Relaxed structures: CuRhO2

One point defect at a time was put into CuRhO2: Cu-on-Rh antisite; Cu vacancy; Rh interstitial. The perfect cell has 28 atoms. Its lattice was held, and the atoms relaxed.

A neutral Cu-on-Rh antisite in CuRhO2 (R-3m), 28-atom cell, spin-polarized, relaxed in PBE (VASP):
{"group": "R-3", "cell": {"a": 8.261, "c": 17.154}, "sites": [["Cu", "3a", 0, 0, 0], ["Cu", "3b", 0, 0, 0.5], ["Cu", "18f", 0.053, 0.8016, 0.666], ["O", "6c", 0, 0, 0.1087], ["O", "18f", 0.0484, 0.8079, 0.7741], ["O", "18f", 0.0495, 0.8072, 0.5587], ["Rh", "18f", 0.0484, 0.8094, 0.1673]]}

A neutral Cu vacancy in CuRhO2 (R-3m), 28-atom cell, spin-polarized, relaxed in PBE (VASP):
{"group": "R-3", "cell": {"a": 8.261, "c": 17.154}, "sites": [["Cu", "18f", 0.0398, 0.8168, 0.6665], ["O", "6c", 0, 0, 0.113], ["O", "18f", 0.0479, 0.8102, 0.7744], ["O", "18f", 0.0479, 0.81, 0.5586], ["Rh", "3b", 0, 0, 0.5], ["Rh", "18f", 0.0478, 0.8113, 0.166]]}

A neutral Rh interstitial in CuRhO2 (R-3m), 28-atom cell, relaxed in PBE (VASP):
{"group": "R3", "cell": {"a": 8.261, "c": 17.154}, "sites": [["Cu", "3a", 0, 0, 0.4293], ["Cu", "9b", 0.0583, 0.5964, 0.46], ["Cu", "9b", 0.1104, 0.3601, 0.1313], ["O", "3a", 0, 0, 0.0135], ["O", "3a", 0, 0, 0.242], ["O", "9b", 0.05, 0.8058, 0.9008], ["O", "9b", 0.0536, 0.8124, 0.6859], ["O", "9b", 0.1363, 0.4199, 0.0223], ["O", "9b", 0.1438, 0.4226, 0.2375], ["Rh", "3a", 0, 0, 0.1276], ["Rh", "3a", 0, 0, 0.6279], ["Rh", "9b", 0.0467, 0.8076, 0.2969], ["Rh", "9b", 0.1435, 0.4291, 0.6249]]}
